Computed properties of MgScAu2Si2 (P-6m2)

The starting structure is a calculated one, made by putting other elements into a structure from the Materials Project or the Crystallography Open Database and relaxing it with the learned potential PET-OMat.

The geometry is from r2SCAN (our DFT code, 500 eV cutoff) under symmetry constraints. Values from PBEsol (our DFT code) and the machine-learned potential MACE-MPA-0 follow a separate relaxation.

Computing times, on virtual CPUs of a shared AMD EPYC server
Method | k-points | One run
r2SCAN (our DFT code) | 10×10×5 | 52 s on 1 CPU
r2SCAN (GPAW) | 10×10×5 | not given
PBEsol (our DFT code) | 10×10×5 | 25 s on 1 CPU
r2SCAN+D3(BJ)-ATM (our DFT code) | 10×10×5 | 37 s on 1 CPU
r2SCAN-L (VASP) | 10×10×5 | not given
HSE06 (our DFT code) | 10×10×5 | 1.7 min on 6 CPUs
MACE-MPA-0 | n/a | under 1 s on 1 CPU
One run is the wall time to compute the 6-atom cell from scratch, at fixed geometry with those k-points, plus any analysis of its bands, orbitals and charges, which differs between methods.

The density of states is a broadened average over interpolated bands, and can be 20% or more from the value at the Fermi level itself.

Property | r2SCAN | PBEsol | MACE-MPA-0
Formation energy (eV/atom) | −0.622 | −0.653 | −0.556
Volume per atom (Å³) | 17.48 | 17.16 | 17.69
Bulk modulus (GPa) | n/a | 114 | 93
Density of states at E_F (states/eV per atom) | 0.31 | 0.33 | n/a
Shear modulus (GPa) | n/a | 59 | 38
Debye temperature from elasticity (K) | n/a | 342 | 277
Highest phonon at Γ (cm⁻¹) | n/a | 341 | 270

It has no band gap in r2SCAN. It has none in HSE06 either.

At 0 K, PBEsol finds no imaginary vibration at the zone centre.

The crystal is hexagonal, P-6m2 (No. 187), with a = 4.190 Å, c = 6.897 Å. Its sites are Mg 1b (0, 0, 1/2); Si 2i (2/3, 1/3, 0.198); Sc 1a (0, 0, 0); Au 2h (1/3, 2/3, 0.283).